Relaxed structures: ScOsGe

In ScOsGe, one Ge atom in 9 (next to 6 Os and 3 Sc) was replaced by Si or As. All runs used one cell of 27 atoms, in which the atoms and the lattice relaxed.

ScOsGe (P-62m), relaxed in r2SCAN:
{"group": "P-62m", "cell": {"a": 6.969, "c": 3.437}, "sites": [["Ge", "1a", 0, 0, 0], ["Ge", "2d", "1/3", "2/3", 0.5], ["Os", "3g", 0, 0.7447, 0.5], ["Sc", "3f", 0, 0.4012, 0]]}

ScOsGe (P-62m), relaxed in PBEsol:
{"group": "P-62m", "cell": {"a": 6.918, "c": 3.429}, "sites": [["Ge", "1a", 0, 0, 0], ["Ge", "2d", "1/3", "2/3", 0.5], ["Os", "3g", 0, 0.7442, 0.5], ["Sc", "3f", 0, 0.4018, 0]]}

ScOsGe (P-62m), relaxed in HSE06:
{"group": "P-62m", "cell": {"a": 6.981, "c": 3.393}, "sites": [["Ge", "1b", 0, 0, 0.5], ["Ge", "2c", "1/3", "2/3", 0], ["Os", "3f", 0, 0.2555, 0], ["Sc", "3g", 0, 0.5997, 0.5]]}

Si substituting for Ge (next to 6 Os and 3 Sc) in ScOsGe (P-62m), 1 in 9, relaxed in r2SCAN:
{"group": "R3m", "cell": {"a": 12.052, "c": 10.269}, "sites": [["Ge", "3a", 0, 0, 0.3308], ["Ge", "3a", 0, 0, 0.6692], ["Ge", "18c", 0.0002, 0.3331, 0.5], ["Os", "9b", 0.1684, 0.0842, 0.8399], ["Os", "9b", 0.1684, 0.0842, 0.1602], ["Os", "9b", 0.1689, 0.0844, 0.4999], ["Sc", "9b", 0.0661, 0.533, 0.6665], ["Sc", "9b", 0.0664, 0.5332, 0.9994], ["Sc", "9b", 0.0667, 0.5334, 0.334], ["Si", "3a", 0, 0, 0.0001]]}

Si substituting for Ge (next to 6 Os and 3 Sc) in ScOsGe (P-62m), 1 in 9, relaxed in PBEsol:
{"group": "R3m", "cell": {"a": 11.968, "c": 10.237}, "sites": [["Ge", "3a", 0, 0, 0.3304], ["Ge", "3a", 0, 0, 0.6696], ["Ge", "18c", 0.0002, 0.3331, 0.5], ["Os", "9b", 0.1689, 0.0844, 0.8402], ["Os", "9b", 0.169, 0.0845, 0.16], ["Os", "9b", 0.169, 0.0845, 0.4999], ["Sc", "9b", 0.0653, 0.5327, 0.6665], ["Sc", "9b", 0.066, 0.533, 0.9994], ["Sc", "9b", 0.0666, 0.5333, 0.334], ["Si", "3a", 0, 0, 0.0001]]}

Si substituting for Ge (next to 6 Os and 3 Sc) in ScOsGe (P-62m), 1 in 9, relaxed in HSE06:
{"group": "R3m", "cell": {"a": 12.072, "c": 10.142}, "sites": [["Ge", "3a", 0, 0, 0.3314], ["Ge", "3a", 0, 0, 0.6686], ["Ge", "18c", 0.0001, 0.3336, 0.1667], ["Os", "9b", 0.1684, 0.0842, 0.8389], ["Os", "9b", 0.1684, 0.0842, 0.1611], ["Os", "9b", 0.1694, 0.0847, 0.5], ["Sc", "9b", 0.0669, 0.5335, 0.9995], ["Sc", "9b", 0.067, 0.5335, 0.3338], ["Sc", "9b", 0.0671, 0.5336, 0.6666], ["Si", "3a", 0, 0, 0]]}

As substituting for Ge (next to 6 Os and 3 Sc) in ScOsGe (P-62m), 1 in 9, relaxed in r2SCAN:
{"group": "R3m", "cell": {"a": 11.985, "c": 10.5}, "sites": [["As", "3a", 0, 0, 0.0002], ["Ge", "3a", 0, 0, 0.3332], ["Ge", "3a", 0, 0, 0.6667], ["Ge", "18c", 0.0002, 0.3334, 0.5], ["Os", "9b", 0.1677, 0.0839, 0.8357], ["Os", "9b", 0.168, 0.084, 0.1646], ["Os", "9b", 0.1685, 0.0843, 0.4998], ["Sc", "9b", 0.063, 0.5315, 0.6668], ["Sc", "9b", 0.0649, 0.5325, 0.9999], ["Sc", "9b", 0.0659, 0.533, 0.3333]]}

As substituting for Ge (next to 6 Os and 3 Sc) in ScOsGe (P-62m), 1 in 9, relaxed in PBEsol:
{"group": "R3m", "cell": {"a": 11.914, "c": 10.437}, "sites": [["As", "3a", 0, 0, 0.0002], ["Ge", "3a", 0, 0, 0.3329], ["Ge", "3a", 0, 0, 0.6668], ["Ge", "18c", 0.0002, 0.3334, 0.5], ["Os", "9b", 0.1683, 0.0842, 0.8358], ["Os", "9b", 0.1686, 0.0843, 0.1644], ["Os", "9b", 0.169, 0.0845, 0.4998], ["Sc", "9b", 0.0625, 0.5313, 0.6668], ["Sc", "9b", 0.0644, 0.5322, 0.9999], ["Sc", "9b", 0.0655, 0.5328, 0.3333]]}

As substituting for Ge (next to 6 Os and 3 Sc) in ScOsGe (P-62m), 1 in 9, relaxed in HSE06:
{"group": "R3m", "cell": {"a": 12.028, "c": 10.317}, "sites": [["As", "3a", 0, 0, 0.0001], ["Ge", "3a", 0, 0, 0.3334], ["Ge", "3a", 0, 0, 0.6664], ["Ge", "18c", 0.0001, 0.3334, 0.5], ["Os", "9b", 0.1679, 0.0839, 0.8358], ["Os", "9b", 0.1681, 0.084, 0.1644], ["Os", "9b", 0.169, 0.0845, 0.4999], ["Sc", "9b", 0.0637, 0.5319, 0.6668], ["Sc", "9b", 0.0655, 0.5327, 0.9999], ["Sc", "9b", 0.0664, 0.5332, 0.3333]]}
